Relaxed structures: Gd2Ge2O7

One point defect at a time was put into Gd2Ge2O7: O vacancy (site 3 of 3); Ge vacancy. The perfect cell has 33 atoms. Its lattice was held, and the atoms relaxed.

A neutral O vacancy (site 3 of 3) in Gd2Ge2O7 (C2/m), 33-atom cell, spin-polarized, relaxed in PBEsol:
32
Lattice="-6.041 0 -4.8739 -4.5696 -4.6109 4.8562 -4.5696 4.6109 4.8562" pbc="T T T"
Ge -5.084 0.124 -2.869
O -6.554 -0.733 -1.964
Ge -8.248 -0.161 -1.879
O -3.982 0.032 -1.383
O -8.46 1.359 -1
O -8.746 -1.567 -0.89
Gd -6.808 -2.64 -0.31
Gd -10.551 1.832 -0.03
Gd -7.137 2.923 0.05
O -5.404 -1.463 0.992
O -9.16 3.221 1.025
O -5.702 1.428 1.081
O -10.203 -0.011 1.329
O -2.946 -0.006 1.404
Ge -5.904 -0.082 1.962
O -7.611 -0.513 2.183
Ge -9.226 -0.103 2.785
O -5.117 -0.02 3.534
O -12.113 0.08 3.495
O -9.322 1.392 3.707
O -5.924 3.25 3.685
O -6.165 -3.099 3.841
O -9.647 -1.475 3.805
Gd -7.971 2.888 4.775
Gd -8.201 -2.853 4.88
Gd -4.731 -1.78 4.888
O -6.796 -1.358 5.923
O -6.53 1.53 5.877
O -11.164 0.217 6.086
Ge -6.966 0.127 6.852
O -8.628 0.465 7.329
Ge -10.344 0.156 7.64

A neutral Ge vacancy in Gd2Ge2O7 (C2/m), 33-atom cell, spin-polarized, relaxed in PBEsol:
32
Lattice="-6.041 0 -4.8739 -4.5696 -4.6109 4.8562 -4.5696 4.6109 4.8562" pbc="T T T"
O -6.428 0 -2.548
Ge -8.155 0 -2.032
O -8.535 -1.453 -1.084
O -4.681 0 -1.113
O -8.535 1.453 -1.084
Gd -7.027 -2.808 -0.021
Gd -7.027 2.808 -0.021
O -8.953 -2.686 1.105
O -5.522 -1.454 1.062
O -5.522 1.454 1.062
O -8.953 2.686 1.105
O -10.281 0 1.323
O -2.993 0 1.31
Ge -5.881 0 1.99
O -7.623 0 2.183
Ge -9.285 0 2.773
O -12.062 0 3.515
O -5.074 0 3.542
O -6.133 -3.173 3.761
O -9.528 -1.397 3.813
O -9.528 1.397 3.813
O -6.133 3.173 3.761
Gd -8.12 -2.789 4.808
Gd -8.12 2.789 4.808
Gd -4.604 -1.817 4.853
Gd -4.604 1.817 4.853
O -6.683 -1.447 5.901
O -6.683 1.447 5.901
O -11.148 0 6.162
Ge -6.903 0 6.876
O -8.561 0 7.516
Ge -10.301 0 7.686
